Relaxed structures: ZrSnS2Se2

The amount of Cl in strained ZrSnS2Se2 was varied, by putting it in place of one Se atom in cells of 24 and 12 atoms. In each cell the atoms and the lattice normal to the strained plane relaxed.

ZrSnS2Se2 (P2/m), under +3% of biaxial strain in the (100) plane (on the ordered crystal's own axes), relaxed in PBE+D3(BJ) (VASP):
{"group": "P2/m", "cell": {"a": 5.754, "b": 3.808, "c": 6.676, "beta": 92.01}, "sites": [["S", "2m", 0.2423, 0, 0.6771], ["Se", "2n", 0.277, 0.5, 0.1694], ["Sn", "1f", 0, 0.5, 0.5], ["Zr", "1a", 0, 0, 0]]}

Cl substituting for Se in ZrSnS2Se2 (P2/m), under +3% of biaxial strain in the (100) plane (on the ordered crystal's own axes), 12.5% Cl, relaxed in PBE+D3(BJ) (VASP):
24
Lattice="0 6.4848 -5.868 0 6.8676 5.8633 7.6155 -0.1914 -5.8656" pbc="T T T"
Zr 7.61 6.259 -11.643
Se 5.69 7.562 -7.446
Sn 5.708 3.157 -5.853
Zr 7.565 6.563 -5.886
Sn 5.716 9.834 -5.856
Zr 3.813 6.451 -5.777
S 3.733 8.702 -4.508
S 3.81 2.006 -4.434
S 7.613 8.682 -4.436
Se 1.904 5.389 -4.216
Se 5.758 5.405 -4.248
Se 5.665 12.082 -4.25
Se 1.904 0.901 -1.67
Se 1.904 7.767 -1.587
Se 5.734 7.753 -1.581
S 0 11.179 -1.381
S 3.808 11.179 -1.381
S 0.042 4.522 -1.349
S 3.766 4.522 -1.349
Sn 1.904 3.101 -0.258
Zr 3.858 6.755 -0.021
Sn 1.904 10.016 0.001
S 0.075 2.217 1.36
Cl 1.904 5.737 1.46

Cl substituting for Se in ZrSnS2Se2 (P2/m), under +3% of biaxial strain in the (100) plane (on the ordered crystal's own axes), 25% Cl, relaxed in PBE+D3(BJ) (VASP):
12
Lattice="3.8077 -0.2101 -5.88 3.8077 0.2101 5.88 -3.8077 -6.6763 -0.0194" pbc="T T T"
Zr 0.017 -6.86 -5.874
Se -1.904 -5.73 -1.696
Se 1.904 -5.571 -1.54
S -0.039 -2.13 -1.336
S 3.847 -2.13 -1.336
Zr -0.017 -6.649 0.006
Sn 1.904 -3.314 0.05
S -0.077 -4.49 1.389
S 3.885 -4.49 1.389
Cl 5.712 -0.985 1.518
Se 1.904 -1.05 1.621
Sn 1.904 -3.334 5.673
